Cubic Sr7PbO8 from first principles

This crystal was derived from PbO (Pca21) by replacing 87.5% of the Pb by Sr in an ordered pattern.

Method
The geometry is from r2SCAN+rVV10 (VASP, 520 eV cutoff) under symmetry constraints. Single-point runs followed with G0W0@PBEsol (VASP). Values from rev-vdW-DF2 (VASP) follow a separate relaxation.

Computing times, on virtual CPUs of a shared Intel Xeon server
Method | k-points | One run
r2SCAN+rVV10 (VASP) | 4×4×4 | 5.3 min on 2 CPUs
rev-vdW-DF2 (VASP) | 4×4×4 | 2.5 min on 8 CPUs
HSE06 (VASP) | 3×3×3 | 5.3 min on 16 CPUs
G0W0@PBEsol (VASP) | 2×2×2 | 7.9 min on 16 CPUs
evGW0@PBEsol (VASP) | 2×2×2 | 9.9 min on 16 CPUs
G0W0+BSE (VASP) | 4×4×4 | 18 min on 16 CPUs
One run is the wall time to compute the 16-atom cell from scratch, at fixed geometry with those k-points, plus any analysis of its bands, orbitals and charges, which differs between methods. The time of a method with +BSE in its name includes its semilocal bands and screening, but not the run whose gap it borrows.

The cell's proportions changed by 24% as it relaxed. The G0W0@PBEsol gap is rough, as its basis and k-mesh aren't fully converged. Spin-orbit coupling is left out of the properties listed below, though the crystal holds Pb.

Structure
data_Sr7PbO8
_symmetry_space_group_name_H-M 'Fm-3m'
_symmetry_Int_Tables_number 225
_cell_length_a 10.313
_cell_length_b 10.313
_cell_length_c 10.313
_cell_angle_alpha 90
_cell_angle_beta 90
_cell_angle_gamma 90
loop_
_atom_site_label
_atom_site_fract_x
_atom_site_fract_y
_atom_site_fract_z
O1 0 0 0.2459
O2 0.25 0.25 0.25
Sr1 0 0.25 0.25
Sr2 0 0 0
Pb1 0 0 0.5

Sr has 6 O at 2.54 to 2.58 Å; Pb has 6 O at 2.62 Å.

Properties
Band gap (eV): r2SCAN+rVV10 gives 3.03, G0W0@PBEsol gives 4.09, rev-vdW-DF2 gives 2.75
Formation energy (eV/atom): r2SCAN+rVV10 gives −2.844, rev-vdW-DF2 gives −2.766
Volume per atom (Å³): r2SCAN+rVV10 gives 17.14, rev-vdW-DF2 gives 17.28
Harmonic-mean electron mass (m_e): r2SCAN+rVV10 gives 0.604, rev-vdW-DF2 gives 0.611
Harmonic-mean hole mass (m_e): r2SCAN+rVV10 gives 0.86, rev-vdW-DF2 gives 0.87

In r2SCAN+rVV10 the gap is indirect; the valence edge is mainly O p and Pb s; the conduction edge is mainly Sr d. The self-consistent evGW0@PBEsol in the program VASP gives a band gap of 4.27 eV. Excitons were added by the Bethe-Salpeter equation (G0W0+BSE, in VASP), on PBEsol bands moved rigidly to the gap of G0W0@PBEsol. The equation's k-mesh and limited bands can put its refractive index 5% off, or 10% near the absorption edge. Too narrow a borrowed gap puts the excitons too low by as much, and an index too high. In G0W0+BSE, the mean refractive index at 589 nm is 2.15.